Crystal record: Ga6AsN5 (P31m)

This crystal was derived from GaN (P63mc) by replacing 16.7% of the N by As in an ordered pattern.

VASP relaxed the cell in PBE, with PBE PAW potentials (N, Ga_d, As), a 520 eV cutoff, Gaussian smearing of 0.02 eV. That geometry also served for the hybrid HSE06@PBE (GPAW) and r2SCAN+rVV10 (VASP). A copy was also relaxed with the machine-learned potential SevenNet-0.

Computing times, on virtual CPUs of a shared server
Method | k-points | One run
PBE (VASP) | 5×5×5 | not given
r2SCAN+rVV10 (VASP) | 5×5×5 | not given
HSE06@PBE (GPAW) | 3×3×3 | 1.8 min on 2 CPUs
SevenNet-0 | n/a | under 1 s on 1 CPU
One run is the wall time to compute the 12-atom cell from scratch, at fixed geometry with those k-points, plus any analysis of its bands, orbitals and charges, which differs between methods.

{"space_group": "P31m (No. 157)", "abc_angstrom": [5.816, 5.816, 5.46], "angles": [90, 90, 120], "sites": [["As", "1a", 0, 0, 0.8725], ["N", "2b", 0.3333, 0.6667, 0.8772], ["N", "3c", 0, 0.3516, 0.3764], ["Ga", "1a", 0, 0, 0.4337], ["Ga", "2b", 0.3333, 0.6667, 0.5096], ["Ga", "3c", 0, 0.3846, 0.0137]]}

At 0 K, SevenNet-0 finds no imaginary vibration in a supercell of 24 atoms.

Property | Method and value
Band gap (eV) | PBE gives 0.82, HSE06@PBE gives 1.79, r2SCAN+rVV10 gives 1.18
Formation energy (eV/atom) | PBE gives −0.301, SevenNet-0 gives −0.224
Volume per atom (Å³) | PBE gives 13.33, SevenNet-0 gives 13.47
Bulk modulus (GPa) | SevenNet-0 gives 107
Harmonic-mean electron mass (m_e) | PBE gives 0.108
Harmonic-mean hole mass (m_e) | PBE gives 0.30

In PBE the gap is direct; the valence edge is mainly N p and As p; the conduction edge is mainly Ga s and N s.